TaMo2CuAl7 (Cm)

The starting structure is that of Mo3Al8 (C2/m), with 1/8 of the Al replaced by Cu and 1/3 of the Mo replaced by Ta in one ordered arrangement.

The geometry is from PBEsol (GPAW, 550 eV cutoff) under symmetry constraints. Values from the machine-learned potential PET-OMAD-S and PBE (VASP) follow a separate relaxation.

Computing times, on virtual CPUs of a shared server
Method | k-points | One run
PBEsol (GPAW) | 9×9×4 | 1.7 min on 8 CPUs
PBE (VASP) | 9×9×4 | not given
r2SCAN+rVV10 (VASP) | 9×9×4 | not given
PET-OMAD-S | n/a | under 1 s on 1 CPU
One run is the wall time to compute the 11-atom cell from scratch, at fixed geometry with those k-points, plus any analysis of its bands, orbitals and charges, which differs between methods.

The density of states is a broadened average over interpolated bands, and can be 20% or more from the value at the Fermi level itself.

Formation energy (eV/atom): PBEsol gives −0.227, PET-OMAD-S gives −0.249, PBE gives −0.231
Volume per atom (Å³): PBEsol gives 14.89, PET-OMAD-S gives 14.81, PBE gives 15.21
Bulk modulus (GPa): PET-OMAD-S gives 143
Density of states within 0.4 eV of E_F (states/eV per atom): PBEsol gives 0.41, PBE gives 0.42

It has no band gap in PBEsol, and the states at the Fermi level are mainly Mo d and Ta d. The force field EAM has no result, as it relaxes the crystal to another structure.

At 0 K, PET-OMAD-S finds no imaginary vibration in a supercell of 44 atoms.

The crystal is monoclinic (Cm). Its primitive cell in POSCAR format:
TaMo2CuAl7
1.0
-4.6616 -1.8498 0.036
-4.6616 1.8498 0.036
2.0007 0 -9.5126
Al Cu Mo Ta
7 1 2 1
Direct
0.2646 0.2646 0.9252
0.459 0.459 0.1764
0.5439 0.5439 0.83
0.1918 0.1918 0.2552
0.811 0.811 0.7348
0.3612 0.3612 0.5446
0.6428 0.6428 0.4469
0.7273 0.7273 0.0908
0.9929 0.9929 0.9977
0.9212 0.9212 0.359
0.0842 0.0842 0.6395